Relaxed structures: TaNb2VN4

In TaNb2VN4, every V atom was replaced by Ti or Ru. Each began in the structure of TaNb2VN4, and the atoms and the lattice relaxed within its symmetry.

TaNb2RuN4 (P3m1), unstable to distortion according to a learned potential, relaxed in PBEsol:
{"group": "P3m1", "cell": {"a": 2.932, "c": 11.342}, "sites": [["N", "1c", "2/3", "1/3", 0.0008], ["N", "1c", "2/3", "1/3", 0.2504], ["N", "1c", "2/3", "1/3", 0.488], ["N", "1c", "2/3", "1/3", 0.7601], ["Nb", "1a", 0, 0, 0.1246], ["Nb", "1a", 0, 0, 0.8708], ["Ru", "1a", 0, 0, 0.6262], ["Ta", "1a", 0, 0, 0.379]]}

TaNb2TiN4 (P3m1), held on the lattice of TaNb2VN4, relaxed in r2SCAN:
{"group": "P3m1", "cell": {"a": 2.905, "c": 11.274}, "sites": [["N", "1c", "2/3", "1/3", 0.2528], ["N", "1c", "2/3", "1/3", 0.5037], ["N", "1c", "2/3", "1/3", 0.7453], ["N", "1c", "2/3", "1/3", 0.998], ["Nb", "1a", 0, 0, 0.1248], ["Nb", "1a", 0, 0, 0.87], ["Ta", "1a", 0, 0, 0.3799], ["Ti", "1a", 0, 0, 0.6254]]}

TaNb2TiN4 (P3m1), held on the lattice of TaNb2VN4, relaxed in PBEsol:
{"group": "P3m1", "cell": {"a": 2.889, "c": 11.207}, "sites": [["N", "1c", "2/3", "1/3", 0.2524], ["N", "1c", "2/3", "1/3", 0.5037], ["N", "1c", "2/3", "1/3", 0.7457], ["N", "1c", "2/3", "1/3", 0.998], ["Nb", "1a", 0, 0, 0.1247], ["Nb", "1a", 0, 0, 0.8701], ["Ta", "1a", 0, 0, 0.3799], ["Ti", "1a", 0, 0, 0.6255]]}
